Ba3SiO (Imma)

This crystal was derived from Sr3SiO (Imma; itself a constructed crystal) by replacing Sr by Ba.

Method
Structure relaxed by PBEsol in the program VASP. Also run on that structure: the hybrid N12-SX (VASP). Relaxed separately: the machine-learned potential PET-OMAD-S.

Computing times, on virtual CPUs of a shared Intel Xeon server
Method | k-points | One run
PBEsol (VASP) | 5×5×5 | 7.1 min on 1 CPU
r2SCAN (VASP) | 5×5×5 | 7.2 min on 2 CPUs
rMGGAC (VASP) | 5×5×5 | 12 min on 4 CPUs
N12-SX (VASP) | 3×3×3 | 6.8 min on 12 CPUs
PET-OMAD-S | n/a | under 1 s on 1 CPU
One run is the wall time to compute the 10-atom cell from scratch, at fixed geometry with those k-points, plus any analysis of its bands, orbitals and charges, which differs between methods.

The thermal expansion is from quasi-harmonic theory to first order, for the perfect crystal. Against 74 measured crystals, r2SCAN's mean coefficient was typically 10% off, and one time in ten 30% or more. PBEsol's was no worse, at 9% and 21%. The phonons were computed in supercells, with k-meshes of their own. N12-SX is a screened hybrid of the Minnesota family, on a nonseparable gradient form that was fitted to molecules and solids.

Properties
Property | Method and value
Band gap (eV) | PBEsol gives 0.00, N12-SX gives 0.28
Formation energy (eV/atom) | PBEsol gives −1.302
Volume per atom (Å³) | PBEsol gives 29.51, PET-OMAD-S gives 29.73
Mean linear thermal expansion coefficient at 300 K (10⁻⁶/K) | PBEsol gives 11.9

It has no band gap in PBEsol.

Experiment
A sample of this composition has been made, with a cell that fits Pnma (He et al., 2023).

Stability
At 0 K, PBEsol finds no imaginary vibration at the zone centre, though PET-OMAD-S finds a vibration that is very soft or unstable.

Structure
The crystal is orthorhombic (Imma). Its primitive cell in POSCAR format:
Ba3SiO
1.0
-3.7278 5.3037 3.7317
3.7278 -5.3037 3.7317
3.7278 5.3037 -3.7317
O Si Ba
2 2 6
Direct
0 0 0
0.5 0 0.5
0.7621 0.5121 0.25
0.2379 0.4879 0.75
0.33 0.08 0.25
0.67 0.92 0.75
0.7914 0.5 0.7914
0.2086 0.5 0.2086
0.2086 0 0.7086
0.7914 0 0.2914